Relaxed structures: GeSi2N4

One point defect at a time was put into GeSi2N4: Ge-on-Si antisite (site 2 of 2); Si-on-Ge antisite. The perfect cell has 28 atoms. Its lattice was held, and the atoms relaxed.

A neutral Ge-on-Si antisite (site 2 of 2) in GeSi2N4 (P21/m), 28-atom cell, relaxed in PBE (VASP):
28
Lattice="0 5.9662 0 -7.8193 0 0 -3.8536 2.9831 6.7681" pbc="T T T"
N -5.357 2.234 0.281
N -5.357 5.223 0.281
Si -5.325 0.746 1.216
Si -5.33 3.729 1.194
Ge -2.238 0.746 1.567
Ge -2.221 3.729 1.557
N -1.286 2.236 2.04
N -1.286 5.222 2.04
N -3.937 3.729 2.207
N -6.732 6.712 2.25
N -6.72 3.729 2.264
N -3.948 6.712 2.29
Si -7.52 2.235 2.757
Si -7.52 5.223 2.757
Ge -4.168 3.729 4.015
Si -4.141 6.712 4.021
N -7.722 2.231 4.482
N -7.722 5.226 4.482
N -4.966 2.17 4.561
N -4.966 5.288 4.561
N -10.297 3.729 4.706
N -10.357 6.712 4.698
Ge -9.418 5.227 5.203
Ge -9.418 8.197 5.203
Si -6.375 5.232 5.569
Si -6.375 8.192 5.569
N -6.344 3.729 6.484
N -6.374 6.712 6.498
